Relaxed structures: SrLuAl4Ge4

In SrLuAl4Ge4, every Sr atom was replaced by Ca, Ba or Eu. Each began in the structure of SrLuAl4Ge4, and the atoms and the lattice relaxed within its symmetry.

CaLuAl4Ge4 (P2/m), held on the lattice of SrLuAl4Ge4, relaxed in PBE (VASP):
{"group": "P2/m", "cell": {"a": 6.911, "b": 4.253, "c": 7.431, "beta": 90.05}, "sites": [["Al", "2m", 0.3702, 0, 0.6644], ["Al", "2n", 0.3564, 0.5, 0.1681], ["Ca", "1a", 0, 0, 0], ["Ge", "2m", 0.2482, 0, 0.3393], ["Ge", "2n", 0.2639, 0.5, 0.8281], ["Lu", "1f", 0, 0.5, 0.5]]}
